Relaxed structures: BaMoO4

In BaMoO4, one Mo atom in 4 was replaced by Rh, Gd or Lu. All runs used one cell of 24 atoms, in which the atoms and the lattice relaxed.

BaMoO4 (I41/a), relaxed in HISS:
{"group": "I4_1/a", "origin": 2, "cell": {"a": 5.604, "c": 12.675}, "sites": [["Ba", "4b", 0, 0.25, 0.625], ["Mo", "4a", 0, 0.25, 0.125], ["O", "16f", 0.1198, 0.0202, 0.2019]]}

Rh substituting for Mo in BaMoO4 (I41/a), 1 in 4, spin-polarized, relaxed in PBEsol:
24
Lattice="-2.783 -2.7828 -6.342 2.783 2.7828 -6.342 5.5662 -5.5657 0" pbc="T T T"
O 4.142 -4.882 -10.455
O 1.484 -0.683 -10.505
Ba 5.566 -2.783 -9.474
Mo 2.783 0 -9.511
O 3.467 -6.923 -8.579
O 2.099 -4.209 -8.579
O 3.466 -1.299 -8.514
O 2.1 1.299 -8.514
O 4.868 -4.254 -7.31
O 0.653 -1.31 -7.342
Mo 0.004 -5.566 -6.341
Mo 5.562 -5.565 -6.341
Ba -2.773 -2.778 -6.343
Ba 2.773 -2.787 -6.343
O 4.243 -0.68 -5.383
O 1.323 0.68 -5.383
O 4.268 -6.238 -5.331
O 1.299 -4.893 -5.331
O 1.299 -2.099 -4.163
O 4.207 -3.466 -4.113
Rh 5.566 -2.783 -3.177
Ba 2.783 0 -3.209
O 3.481 -4.095 -0.968
O 2.13 -1.473 -1

Rh substituting for Mo in BaMoO4 (I41/a), 1 in 4, spin-polarized, relaxed in r2SCAN:
24
Lattice="-2.8025 -2.8032 -6.4028 2.8025 2.8032 -6.4028 5.607 -5.6083 0" pbc="T T T"
O 1.501 -0.674 -10.596
O 4.167 -4.94 -10.549
Ba 5.607 -2.805 -9.566
Mo 2.803 0 -9.602
O 3.473 -6.97 -8.669
O 2.135 -4.245 -8.669
O 3.475 -1.302 -8.605
O 2.131 1.301 -8.605
O 4.918 -4.294 -7.372
O 0.641 -1.314 -7.401
Mo 0.007 -5.608 -6.402
Mo 5.601 -5.608 -6.402
Ba -2.792 -2.802 -6.403
Ba 2.793 -2.806 -6.403
O 4.303 -6.27 -5.392
O 1.305 -4.945 -5.392
O 4.282 -0.669 -5.443
O 1.324 0.668 -5.443
O 1.303 -2.13 -4.193
O 4.244 -3.473 -4.146
Rh 5.607 -2.805 -3.206
Ba 2.803 0 -3.239
O 3.492 -4.118 -0.969
O 2.163 -1.49 -0.999

Rh substituting for Mo in BaMoO4 (I41/a), 1 in 4, spin-polarized, relaxed in HSE06:
24
Lattice="-2.8042 -2.8049 -6.4297 2.8042 2.8049 -6.4297 5.6102 -5.6116 0" pbc="T T T"
O 4.154 -4.949 -10.578
O 1.502 -0.655 -10.627
Ba 5.61 -2.806 -9.607
Mo 2.805 0 -9.643
O 3.468 -6.96 -8.716
O 2.143 -4.263 -8.716
O 3.458 -1.303 -8.658
O 2.151 1.302 -8.658
O 4.94 -4.296 -7.39
O 0.63 -1.309 -7.419
Mo 0.006 -5.612 -6.429
Mo 5.605 -5.611 -6.429
Ba -2.798 -2.804 -6.43
Ba 2.799 -2.807 -6.43
O 4.288 -0.652 -5.476
O 1.321 0.651 -5.476
O 4.308 -6.261 -5.433
O 1.303 -4.962 -5.433
O 1.304 -2.151 -4.198
O 4.261 -3.468 -4.149
Ba 2.805 0 -3.252
Rh 5.61 -2.806 -3.217
O 3.475 -4.121 -0.96
O 2.175 -1.497 -0.99

Rh substituting for Mo in BaMoO4 (I41/a), 1 in 4, spin-polarized, relaxed in HISS:
24
Lattice="-2.797 -2.7975 -6.3606 2.797 2.7975 -6.3606 5.5958 -5.5969 0" pbc="T T T"
O 4.131 -4.93 -10.467
O 1.511 -0.665 -10.519
Ba 5.595 -2.799 -9.504
O 3.464 -6.93 -8.621
O 2.132 -4.263 -8.621
O 3.462 -1.287 -8.559
O 2.133 1.286 -8.559
O 4.917 -4.3 -7.316
O 0.639 -1.296 -7.344
Mo 0.005 -5.596 -6.36
Mo 5.592 -5.597 -6.36
Ba -2.791 -2.796 -6.361
Ba 2.791 -2.8 -6.361
O 4.309 -6.255 -5.369
O 1.288 -4.938 -5.369
O 4.289 -0.662 -5.412
O 1.306 0.661 -5.412
O 1.287 -2.133 -4.158
O 4.263 -3.465 -4.106
Mo 0 -2.798 -3.179
Rh 5.595 -2.799 -3.182
Ba 2.797 0 -3.216
O 3.477 -4.095 -0.955
O 2.159 -1.503 -0.983

Gd substituting for Mo in BaMoO4 (I41/a), 1 in 4, spin-polarized, relaxed in PBEsol:
24
Lattice="-2.6979 -2.8945 -6.2053 2.6979 2.8945 -6.2053 5.5927 -5.986 0" pbc="T T T"
O 4.159 -5.111 -10.305
O 1.498 -0.803 -10.281
Mo 2.747 -0.049 -9.27
Gd 2.846 -5.937 -8.73
O 3.536 -1.324 -8.316
O 1.958 1.225 -8.316
O 3.876 -7.585 -8.122
O 1.815 -4.288 -8.122
O 4.64 -4.843 -7.361
O 0.792 -1.364 -7.194
Mo 5.485 -6.089 -6.342
Mo 0.206 -5.785 -6.342
Ba 2.831 -2.895 -6.173
Ba 2.663 2.797 -6.173
O 4.29 -6.817 -5.263
O 1.401 -5.057 -5.263
O 4.419 -0.83 -5.337
O 1.076 0.731 -5.337
O 4.23 -3.868 -4.099
O 1.299 -2.19 -4.076
Ba 2.846 -5.937 -3.172
Ba 2.747 -0.049 -3.187
O 3.749 -4.136 -1.156
O 2.004 -1.629 -0.989

Gd substituting for Mo in BaMoO4 (I41/a), 1 in 4, spin-polarized, relaxed in r2SCAN:
24
Lattice="-2.7331 -2.9296 -6.3279 2.7331 2.9296 -6.3279 5.6372 -6.0321 0" pbc="T T T"
O 4.296 -5.212 -10.506
O 1.524 -0.802 -10.469
Mo 2.776 -0.043 -9.462
Gd 2.861 -5.989 -8.881
O 3.562 -1.295 -8.482
O 1.99 1.208 -8.482
O 3.71 -7.781 -8.45
O 2.013 -4.197 -8.45
O 4.691 -4.953 -7.479
O 0.721 -1.393 -7.29
Mo 0.163 -5.854 -6.41
Mo -0.078 -0.091 -6.41
Ba 2.793 -2.908 -6.325
Ba 2.758 2.822 -6.325
O 4.414 -0.841 -5.455
O 1.138 0.754 -5.455
O 4.34 -6.824 -5.34
O 1.383 -5.154 -5.34
O 4.159 -3.836 -4.178
O 1.295 -2.214 -4.141
Ba 2.776 -0.043 -3.256
Ba 2.861 -5.989 -3.172
O 3.765 -4.095 -1.151
O 2.098 -1.623 -0.962

Gd substituting for Mo in BaMoO4 (I41/a), 1 in 4, spin-polarized, relaxed in HSE06:
24
Lattice="-2.7491 -2.9316 -6.373 2.7491 2.9316 -6.373 5.6619 -6.0285 0" pbc="T T T"
O 4.348 -5.228 -10.568
O 1.535 -0.788 -10.529
Mo 2.79 -0.041 -9.538
Gd 2.872 -5.987 -8.937
O 3.554 -1.292 -8.564
O 2.026 1.209 -8.564
O 3.727 -7.785 -8.49
O 2.017 -4.189 -8.49
O 4.724 -4.962 -7.537
O 0.709 -1.39 -7.314
Mo 5.581 -6.113 -6.459
Mo 0.163 -5.862 -6.459
Ba 2.781 -2.891 -6.369
Ba 2.799 2.808 -6.369
O 4.449 -0.843 -5.52
O 1.131 0.76 -5.52
O 4.365 -6.793 -5.394
O 1.379 -5.181 -5.394
O 4.145 -3.815 -4.195
O 1.296 -2.226 -4.156
Ba 2.79 -0.041 -3.263
Ba 2.872 -5.987 -3.216
O 3.769 -4.08 -1.164
O 2.122 -1.624 -0.941

Gd substituting for Mo in BaMoO4 (I41/a), 1 in 4, spin-polarized, relaxed in HISS:
24
Lattice="-2.7399 -2.9234 -6.3151 2.7399 2.9234 -6.3151 5.6517 -6.0197 0" pbc="T T T"
O 4.33 -5.209 -10.482
O 1.546 -0.797 -10.438
Mo 2.783 -0.043 -9.45
Gd 2.869 -5.976 -8.836
O 3.557 -1.281 -8.485
O 2.009 1.194 -8.485
O 3.735 -7.76 -8.395
O 2.002 -4.193 -8.395
O 4.715 -4.965 -7.468
O 0.722 -1.378 -7.263
Mo 0.167 -5.836 -6.404
Mo -0.081 -0.097 -6.404
Ba 2.785 -2.875 -6.312
Ba 2.781 2.788 -6.312
O 4.452 -0.831 -5.463
O 1.113 0.745 -5.463
O 4.365 -6.804 -5.35
O 1.373 -5.149 -5.35
O 4.147 -3.82 -4.166
O 1.28 -2.213 -4.123
Ba 2.869 -5.976 -3.18
Ba 2.783 -0.043 -3.234
O 3.762 -4.064 -1.153
O 2.104 -1.632 -0.948

Lu substituting for Mo in BaMoO4 (I41/a), 1 in 4, spin-polarized, relaxed in PBEsol:
24
Lattice="-2.5574 -2.8867 -6.2805 2.5574 2.8867 -6.2805 5.4226 -6.0802 0" pbc="T T T"
O 3.944 -5.184 -10.386
O 1.399 -0.802 -10.393
Mo 2.634 -0.077 -9.355
Lu 2.788 -6.004 -8.874
O 3.4 -1.397 -8.435
O 1.868 1.244 -8.435
O 4 -7.51 -7.962
O 1.576 -4.497 -7.962
O 4.392 -4.864 -7.403
O 0.767 -1.388 -7.42
Mo 5.203 -6.227 -6.515
Mo 0.373 -5.781 -6.515
Ba 7.875 -3.287 -6.183
Ba 2.816 -2.946 -6.183
O 4.181 -0.714 -5.563
O 1.088 0.56 -5.563
O 4.14 -6.921 -5.3
O 1.436 -5.087 -5.3
O 4.19 -3.936 -4.106
O 1.313 -2.238 -4.113
Ba 2.634 -0.077 -3.263
Ba 2.788 -6.004 -3.24
O 3.742 -4.257 -1.123
O 1.944 -1.652 -1.14

Lu substituting for Mo in BaMoO4 (I41/a), 1 in 4, spin-polarized, relaxed in r2SCAN:
24
Lattice="-2.6576 -2.9274 -6.3261 2.6576 2.9274 -6.3261 5.569 -6.1071 0" pbc="T T T"
O 4.115 -5.223 -10.473
O 1.483 -0.805 -10.446
Mo 2.721 -0.063 -9.42
Lu 2.848 -6.044 -9.06
O 3.479 -1.354 -8.463
O 1.963 1.228 -8.463
O 3.82 -7.785 -8.278
O 1.876 -4.303 -8.278
O 4.563 -4.986 -7.481
O 0.602 -1.382 -7.396
Mo 5.424 -6.192 -6.45
Mo 0.272 -5.896 -6.45
Ba 2.824 -2.953 -6.215
Ba 2.618 2.827 -6.215
O 4.306 -0.789 -5.503
O 1.136 0.662 -5.503
O 4.259 -6.929 -5.352
O 1.437 -5.159 -5.352
O 4.239 -3.937 -4.147
O 1.302 -2.249 -4.12
Ba 2.721 -0.063 -3.294
Ba 2.848 -6.044 -3.24
O 3.791 -4.175 -1.155
O 2.182 -1.671 -1.07

Lu substituting for Mo in BaMoO4 (I41/a), 1 in 4, spin-polarized, relaxed in HSE06:
24
Lattice="-2.6578 -2.9208 -6.3571 2.6578 2.9208 -6.3571 5.672 -6.1843 0" pbc="T T T"
O 4.199 -5.322 -10.544
O 1.506 -0.818 -10.478
Mo 2.747 -0.086 -9.464
Lu 2.925 -6.099 -9.109
O 3.486 -1.369 -8.512
O 2.008 1.197 -8.512
O 3.83 -7.962 -8.39
O 2.02 -4.235 -8.39
O 4.679 -5.107 -7.517
O 0.546 -1.4 -7.393
Mo 5.533 -6.273 -6.461
Mo 0.317 -5.924 -6.461
Ba 2.87 -2.97 -6.204
Ba 2.624 2.799 -6.204
O 4.34 -0.817 -5.536
O 1.154 0.645 -5.536
O 4.347 -6.984 -5.382
O 1.503 -5.213 -5.382
O 4.308 -3.955 -4.187
O 1.33 -2.274 -4.121
Ba 2.925 -6.099 -3.294
Ba 2.747 -0.086 -3.298
O 3.829 -4.169 -1.16
O 2.29 -1.692 -1.036

Lu substituting for Mo in BaMoO4 (I41/a), 1 in 4, spin-polarized, relaxed in HISS:
24
Lattice="-2.6375 -2.9153 -6.3062 2.6375 2.9153 -6.3062 5.6563 -6.197 0" pbc="T T T"
O 4.148 -5.322 -10.497
O 1.509 -0.831 -10.382
Mo 2.733 -0.092 -9.372
Lu 2.923 -6.105 -9.025
O 3.487 -1.359 -8.429
O 1.979 1.176 -8.429
O 3.796 -7.999 -8.343
O 2.051 -4.212 -8.343
O 4.672 -5.174 -7.478
O 0.574 -1.412 -7.315
Mo 5.532 -6.307 -6.406
Mo 0.314 -5.903 -6.406
Ba 2.871 -2.958 -6.148
Ba 2.595 2.775 -6.148
O 4.316 -0.813 -5.48
O 1.149 0.63 -5.48
O 4.348 -7.018 -5.339
O 1.499 -5.193 -5.339
O 4.337 -3.974 -4.19
O 1.319 -2.268 -4.076
Ba 2.923 -6.105 -3.271
Ba 2.733 -0.092 -3.271
O 3.813 -4.121 -1.172
O 2.254 -1.686 -1.009
